Relaxed structures: ScNi8Au3

One point defect at a time was put into ScNi8Au3: Ni vacancy (site 2 of 4); Au vacancy (next to 1 Au, 12 Ni and 3 Sc). The perfect cell has 36 atoms. Its lattice was held, and the atoms relaxed.

ScNi8Au3 (R3m), relaxed in r2SCAN:
{"group": "R3m", "cell": {"a": 4.773, "c": 23.246}, "sites": [["Au", "3a", 0, 0, 0.3725], ["Au", "3a", 0, 0, 0.4992], ["Au", "3a", 0, 0, 0.8754], ["Ni", "3a", 0, 0, 0.1864], ["Ni", "3a", 0, 0, 0.6869], ["Ni", "9b", 0.0001, 0.5001, 0.9363], ["Ni", "9b", 0.0006, 0.5003, 0.4365], ["Sc", "3a", 0, 0, 0.9999]]}

A neutral Ni vacancy (site 2 of 4) in ScNi8Au3 (R3m), 36-atom cell, relaxed in r2SCAN:
35
Lattice="2.3866 1.3779 7.7487 -7.1597 -4.1337 0 0 -8.2673 0" pbc="T T T"
Ni -2.389 -8.286 1.427
Ni -1.21 -2.06 1.427
Ni -5.967 -10.333 1.469
Ni -5.971 -6.198 1.473
Ni -3.578 -6.208 1.498
Ni -1.194 -6.206 1.473
Ni -4.772 -4.134 1.469
Ni -0.005 -4.128 1.498
Ni -3.573 -2.063 1.462
Au -4.773 -8.268 2.889
Au -2.387 -4.133 2.889
Au -0.001 -0.001 2.895
Ni -2.361 -6.932 3.416
Ni -4.776 -2.758 3.416
Ni -0.024 -2.712 3.416
Au -4.775 -5.509 3.903
Au 0.001 -5.515 3.903
Au -2.387 -1.378 3.882
Ni -2.381 -5.515 5.333
Ni 1.193 -3.438 5.333
Ni -4.772 -9.642 5.355
Ni -3.575 -7.582 5.353
Ni -1.171 -7.591 5.407
Ni -3.577 -3.446 5.355
Ni -1.194 -3.439 5.353
Ni 0 -1.352 5.407
Ni 1.179 0.681 5.378
Au 0.002 -5.56 6.846
Au -4.814 -5.486 6.846
Au -2.343 -1.353 6.848
Ni -4.782 -8.251 7.274
Ni -2.377 -4.15 7.274
Sc -2.396 -6.884 7.747
Sc -4.764 -2.751 7.742
Sc 0 -2.767 7.747

A neutral Ni vacancy (site 2 of 4) in ScNi8Au3 (R3m), 36-atom cell, relaxed in PBEsol:
35
Lattice="2.3751 1.3713 7.7154 -7.1252 -4.1138 0 0 -8.2275 0" pbc="T T T"
Sc -4.754 -8.225 0
Sc -2.375 -4.118 0
Ni -2.377 -8.246 1.411
Ni -3.556 -2.053 1.448
Ni -1.204 -2.049 1.411
Ni -5.938 -10.284 1.463
Ni -5.943 -6.169 1.467
Ni -3.561 -6.178 1.493
Ni -1.188 -6.176 1.467
Ni -4.75 -4.114 1.463
Ni -0.005 -4.109 1.493
Au -4.749 -8.229 2.881
Au -2.376 -4.112 2.881
Au -0.002 -0.001 2.891
Ni -2.345 -6.905 3.4
Ni -4.755 -2.745 3.4
Ni -0.027 -2.692 3.4
Au -4.752 -5.483 3.885
Au 0.001 -5.488 3.885
Au -2.377 -1.372 3.865
Ni -4.751 -9.597 5.332
Ni -3.557 -7.546 5.329
Ni -2.368 -5.489 5.307
Ni -3.562 -3.43 5.332
Ni -1.188 -3.421 5.329
Ni 1.188 -3.42 5.307
Ni -1.165 -7.555 5.395
Ni 0 -1.346 5.395
Ni 1.173 0.677 5.366
Au -4.777 -5.467 6.809
Au 0.002 -5.518 6.809
Au -2.345 -1.354 6.811
Ni -4.76 -8.21 7.245
Ni -2.364 -4.131 7.245
Sc -4.747 -2.741 7.711

A neutral Au vacancy (next to 1 Au, 12 Ni and 3 Sc) in ScNi8Au3 (R3m), 36-atom cell, relaxed in r2SCAN:
35
Lattice="2.3866 1.3779 7.7487 -7.1597 -4.1337 0 0 -8.2673 0" pbc="T T T"
Ni -5.968 -10.33 1.467
Ni -2.389 -8.266 1.491
Ni -5.969 -6.197 1.472
Ni -3.58 -6.203 1.491
Ni -1.187 -6.197 1.489
Ni -4.773 -4.133 1.473
Ni 0.003 -4.137 1.467
Ni -3.578 -2.071 1.472
Ni -1.193 -2.066 1.473
Au -4.799 -8.282 2.885
Au 0.004 -8.246 2.885
Au -2.367 -4.141 2.885
Ni -4.792 -11.013 3.412
Ni -2.368 -6.878 3.415
Ni -0.001 -2.777 3.412
Au -4.779 -5.508 3.881
Au -2.386 -1.385 3.881
Au 0 -5.511 4.097
Ni -4.766 -9.637 5.349
Ni -3.575 -7.576 5.346
Ni -3.584 -3.444 5.346
Ni 1.204 -3.443 5.349
Ni -0.001 -1.381 5.346
Ni -1.19 -7.586 5.354
Ni -2.391 -5.505 5.354
Ni -1.201 -3.448 5.352
Ni 1.187 0.684 5.352
Au -4.774 -5.508 6.838
Au -2.384 -1.381 6.838
Ni -4.758 -8.258 7.274
Ni -2.402 -4.125 7.28
Ni 0 -0.017 7.28
Sc -2.287 -6.832 7.717
Sc 2.284 -6.829 7.715
Sc 0.001 -2.875 7.715

A neutral Au vacancy (next to 1 Au, 12 Ni and 3 Sc) in ScNi8Au3 (R3m), 36-atom cell, relaxed in PBEsol:
35
Lattice="2.3751 1.3713 7.7154 -7.1252 -4.1138 0 0 -8.2275 0" pbc="T T T"
Ni -5.938 -10.281 1.463
Ni -2.377 -8.228 1.486
Ni -5.94 -6.167 1.465
Ni -3.564 -6.173 1.486
Ni -1.181 -6.167 1.487
Ni -4.75 -4.113 1.467
Ni 0.003 -4.116 1.463
Ni -3.56 -2.061 1.465
Ni -1.187 -2.057 1.467
Au -4.771 -8.239 2.879
Au 0.003 -8.211 2.878
Au -2.359 -4.119 2.878
Ni -4.766 -10.961 3.396
Ni -2.36 -6.847 3.402
Ni 0 -2.761 3.396
Au -4.756 -5.481 3.869
Au -2.375 -1.378 3.869
Au 0.001 -5.484 4.049
Ni -4.746 -9.591 5.326
Ni -3.557 -7.539 5.323
Ni -1.183 -7.547 5.33
Ni 1.181 -7.545 5.328
Ni -2.377 -5.478 5.33
Ni -3.568 -3.427 5.322
Ni -1.193 -3.432 5.328
Ni 1.196 -3.428 5.326
Ni -0.002 -1.376 5.322
Au -4.751 -5.483 6.803
Au -2.374 -1.373 6.803
Ni -4.733 -8.218 7.246
Ni -2.392 -4.103 7.25
Ni 0.001 -0.02 7.25
Sc -2.278 -6.8 7.685
Sc 2.276 -6.798 7.684
Sc 0.001 -2.858 7.684
